Relaxed structures: GeSi2N4

One point defect at a time was put into GeSi2N4: Si vacancy (site 1 of 2); Ge vacancy; Cu interstitial. The perfect cell has 28 atoms. Its lattice was held, and the atoms relaxed.

A neutral Cu interstitial in GeSi2N4 (P21/m), 28-atom cell, spin-polarized, relaxed in PBE (VASP):
29
Lattice="0 -5.9662 0 7.8443 0 0.0179 -3.9066 2.9831 6.7376" pbc="T T T"
Cu 7.795 -3.944 0.069
N 5.3 -5.447 0.221
N 5.3 -2.441 0.221
Si 5.275 -3.944 1.142
Si 5.285 -0.961 1.178
Si 2.27 -3.944 1.551
Si 2.307 -0.961 1.584
N 1.491 -2.447 2.045
N 1.491 0.525 2.045
N -1.137 -3.944 2.152
N 3.892 -3.944 2.187
N -1.127 -0.961 2.15
N 3.914 -0.961 2.237
Ge -0.244 -2.444 2.742
Ge -0.244 0.522 2.742
Ge 4.154 -3.944 4.012
Ge 4.155 -0.961 4.094
N 5.097 -2.473 4.537
N 5.097 0.551 4.537
N -0.001 -2.468 4.572
N -0.001 0.546 4.572
N 2.371 -0.961 4.708
N 2.446 2.022 4.776
Si 1.609 -2.464 5.217
Si 1.609 0.542 5.217
Si -1.39 -2.468 5.611
Si -1.39 0.546 5.611
N -1.397 -0.961 6.539
N -1.442 2.022 6.57
